V2FeO3F3 (P21)

The starting structure is that of VOF (P21), with the V on one of its sites replaced by Fe.

VASP relaxed the atoms and the lattice in PBE+U, with PBE PAW potentials (O, F, V_pv, Fe_pv), a 520 eV cutoff, Gaussian smearing of 0.05 eV, U = 3.25 eV on V d, U = 5.3 eV on Fe d and 5×5×3 k-points along the computed cell's own vectors. r2SCAN was run once at that geometry, with no U, from the same starting spins. The spins are collinear and spin–orbit coupling is left out, so no moment has an orbital part. An atom's moment is the part within a sphere round it, so the atoms' moments needn't add up to the cell's. In a test, such moments on V to Ni lay typically 0.2 to 0.4 μB from measured ordered moments. In a test, a search of spin orders like the one below ended with antiparallel spins for three in four known antiferromagnets, and with parallel ones for seven in eight ferromagnets.

Computing times, on virtual CPUs of a shared server
Method | k-points | Work | Runs | Total CPU time
PBE+U (VASP) | 5×5×3 | 1 cell of 18 atoms, relaxed | 7 | 9.8 h
r2SCAN (VASP) | 5×5×3 | 1 cell of 18 atoms, fixed geometry | 1 | 6.3 h
A total includes any relaxation, mostly from another method's geometry, and further runs for band edges, spin states, other properties or references, whose cells and meshes can differ.

The PBE+U formation energy is against the pure elements, each relaxed by the same method but with no U on V or Fe. It includes the fitted corrections of Wang et al. (2021) that the Materials Project uses: −0.687 eV for each O, −0.462 eV for each F, −1.700 eV for each V and −2.256 eV for each Fe. In a test on known compounds, such values lay typically 0.05 eV per atom from measured enthalpies, and over 0.18 in one case of ten. It doesn't show whether the crystal is stable against other compounds.

The crystal is monoclinic (P21). Its 18-atom cell in POSCAR format:
V2FeO3F3
1.0
4.7302 0 -0.0017
0 4.7385 0
-0.0296 0 9.3639
O F V Fe
6 6 4 2
Direct
0.5375 0.1888 0.429
0.5863 0.1856 0.7381
0.4137 0.6856 0.2619
0.4625 0.6888 0.571
0.065 0.3189 0.9193
0.935 0.8189 0.0807
0.5492 0.2344 0.0802
0.4508 0.7344 0.9198
0.0462 0.3021 0.2558
0.0454 0.2757 0.5674
0.9538 0.8021 0.7442
0.9546 0.7757 0.4326
0.7833 0.0313 0.9215
0.706 0.9845 0.5869
0.2167 0.5313 0.0785
0.294 0.4845 0.4131
0.7261 0.9788 0.2515
0.2739 0.4788 0.7485

Spin moments in μB, in the same order of atoms:
PBE+U: −0.07 −0.07 −0.07 −0.07 −0.04 −0.04 0.02 0.02 0.02 0.01 0.02 0.01 1.93 1.22 1.93 1.22 3.74 3.74
r2SCAN: −0.07 0.00 0.00 −0.07 −0.01 −0.01 0.04 0.04 0.04 0.03 0.04 0.03 1.89 1.39 1.89 1.39 3.78 3.78

Net spin moment of the 18-atom cell: PBE+U gives 14.00 μB, r2SCAN gives 14.79 μB
Formation energy: PBE+U gives −2.590 eV/atom
Volume: PBE+U gives 11.66 Å³ per atom

In PBE+U the state given has parallel spins, and a gap at the computed k-points. Its spins started with sizes of 3 μB on V and 5 μB on Fe. The crystal was first relaxed from a start with parallel spins, and two other patterns of signs were then tried at that geometry. The first state is the one given. The nearest other had antiparallel spins that cancel, and lay 22 meV per atom of Fe or V above it. An order that wasn't tried may lie lower. The relaxation kept the symmetry of the atoms and their starting spins. Any distortions of under 0.02 Å were then averaged out. r2SCAN reached another spin state than PBE+U did.